Relaxed structures: PtPdGeSi

In PtPdGeSi, every Pd atom was replaced by Co, Ni, Ru or Ir. Each began in the structure of PtPdGeSi, and the atoms and the lattice relaxed within its symmetry.

PtCoGeSi (Pmn21), relaxed in PBE (VASP):
{"group": "Pmn2_1", "cell": {"a": 3.508, "b": 5.412, "c": 6.033}, "sites": [["Co", "2a", 0, 0.2497, 0.7016], ["Ge", "2a", 0, 0.4409, 0.0769], ["Pt", "2a", 0, 0.7727, 0.806], ["Si", "2a", 0, 0.9246, 0.4155]]}

PtNiGeSi (Pmn21), held on the lattice of PtPdGeSi, relaxed in PBE (VASP):
{"group": "Pmn2_1", "cell": {"a": 3.611, "b": 5.742, "c": 6.155}, "sites": [["Ge", "2a", 0, 0.4417, 0.0767], ["Ni", "2a", 0, 0.236, 0.6984], ["Pt", "2a", 0, 0.7718, 0.8077], ["Si", "2a", 0, 0.9373, 0.4171]]}
